Relaxed structures: BaIr2As2

In BaIr2As2, every As atom was replaced by P or Sb. Each began in the structure of BaIr2As2, and the atoms and the lattice relaxed within its symmetry.

BaIr2As2 (I4/mmm), relaxed in rev-vdW-DF2 (VASP):
{"group": "I4/mmm", "cell": {"a": 4.085, "c": 12.787}, "sites": [["As", "4e", 0, 0, 0.3601], ["Ba", "2a", 0, 0, 0], ["Ir", "4d", 0, 0.5, 0.25]]}

BaIr2As2 (I4/mmm), relaxed in SCAN+rVV10 (VASP):
{"group": "I4/mmm", "cell": {"a": 4.032, "c": 12.805}, "sites": [["As", "4e", 0, 0, 0.3564], ["Ba", "2a", 0, 0, 0], ["Ir", "4d", 0, 0.5, 0.25]]}

BaIr2As2 (I4/mmm), relaxed in MS2 (VASP):
{"group": "I4/mmm", "cell": {"a": 4.042, "c": 12.888}, "sites": [["As", "4e", 0, 0, 0.3577], ["Ba", "2a", 0, 0, 0], ["Ir", "4d", 0, 0.5, 0.25]]}

BaIr2As2 (I4/mmm), relaxed in LDA (SIESTA):
{"group": "I4/mmm", "cell": {"a": 4.035, "c": 12.554}, "sites": [["As", "4e", 0, 0, 0.3619], ["Ba", "2a", 0, 0, 0], ["Ir", "4d", 0, 0.5, 0.25]]}

BaIr2P2 (I4/mmm), relaxed in r2SCAN (our DFT code):
{"group": "I4/mmm", "cell": {"a": 3.958, "c": 12.76}, "sites": [["Ba", "2a", 0, 0, 0], ["Ir", "4d", 0, 0.5, 0.25], ["P", "4e", 0, 0, 0.3504]]}

BaIr2P2 (I4/mmm), relaxed in rev-vdW-DF2 (VASP):
{"group": "I4/mmm", "cell": {"a": 3.971, "c": 12.568}, "sites": [["Ba", "2a", 0, 0, 0], ["Ir", "4d", 0, 0.5, 0.25], ["P", "4e", 0, 0, 0.3537]]}

BaIr2P2 (I4/mmm), relaxed in SCAN+rVV10 (VASP):
{"group": "I4/mmm", "cell": {"a": 3.921, "c": 12.617}, "sites": [["Ba", "2a", 0, 0, 0], ["Ir", "4d", 0, 0.5, 0.25], ["P", "4e", 0, 0, 0.3513]]}

BaIr2P2 (I4/mmm), relaxed in MS2 (VASP):
{"group": "I4/mmm", "cell": {"a": 3.938, "c": 12.674}, "sites": [["Ba", "2a", 0, 0, 0], ["Ir", "4d", 0, 0.5, 0.25], ["P", "4e", 0, 0, 0.3522]]}

BaIr2Sb2 (I4/mmm), relaxed in rev-vdW-DF2 (VASP):
{"group": "I4/mmm", "cell": {"a": 4.252, "c": 13.655}, "sites": [["Ba", "2a", 0, 0, 0], ["Ir", "4d", 0, 0.5, 0.25], ["Sb", "4e", 0, 0, 0.3627]]}

BaIr2Sb2 (I4/mmm), relaxed in SCAN+rVV10 (VASP):
{"group": "I4/mmm", "cell": {"a": 4.209, "c": 13.607}, "sites": [["Ba", "2a", 0, 0, 0], ["Ir", "4d", 0, 0.5, 0.25], ["Sb", "4e", 0, 0, 0.3601]]}

BaIr2Sb2 (I4/mmm), relaxed in MS2 (VASP):
{"group": "I4/mmm", "cell": {"a": 4.212, "c": 13.656}, "sites": [["Ba", "2a", 0, 0, 0], ["Ir", "4d", 0, 0.5, 0.25], ["Sb", "4e", 0, 0, 0.3613]]}

BaIr2Sb2 (I4/mmm), relaxed in LDA (SIESTA):
{"group": "I4/mmm", "cell": {"a": 4.212, "c": 13.322}, "sites": [["Ba", "2a", 0, 0, 0], ["Ir", "4d", 0, 0.5, 0.25], ["Sb", "4e", 0, 0, 0.365]]}

BaIr2P2 (I4/mmm), held on the lattice of BaIr2As2, relaxed in r2SCAN (our DFT code):
{"group": "I4/mmm", "cell": {"a": 4.068, "c": 12.986}, "sites": [["Ba", "2a", 0, 0, 0], ["Ir", "4d", 0, 0.5, 0.25], ["P", "4e", 0, 0, 0.3467]]}

BaIr2P2 (I4/mmm), held on the lattice of BaIr2As2, relaxed in PBEsol (our DFT code):
{"group": "I4/mmm", "cell": {"a": 4.043, "c": 12.739}, "sites": [["Ba", "2a", 0, 0, 0], ["Ir", "4d", 0, 0.5, 0.25], ["P", "4e", 0, 0, 0.3492]]}

BaIr2P2 (I4/mmm), held on the lattice of BaIr2As2, relaxed in rev-vdW-DF2 (VASP):
{"group": "I4/mmm", "cell": {"a": 4.084, "c": 12.79}, "sites": [["Ba", "2a", 0, 0, 0], ["Ir", "4d", 0, 0.5, 0.25], ["P", "4e", 0, 0, 0.3499]]}

BaIr2P2 (I4/mmm), held on the lattice of BaIr2As2, relaxed in SCAN+rVV10 (VASP):
{"group": "I4/mmm", "cell": {"a": 4.032, "c": 12.805}, "sites": [["Ba", "2a", 0, 0, 0], ["Ir", "4d", 0, 0.5, 0.25], ["P", "4e", 0, 0, 0.3477]]}

BaIr2P2 (I4/mmm), held on the lattice of BaIr2As2, relaxed in MS2 (VASP):
{"group": "I4/mmm", "cell": {"a": 4.042, "c": 12.89}, "sites": [["Ba", "2a", 0, 0, 0], ["Ir", "4d", 0, 0.5, 0.25], ["P", "4e", 0, 0, 0.3487]]}
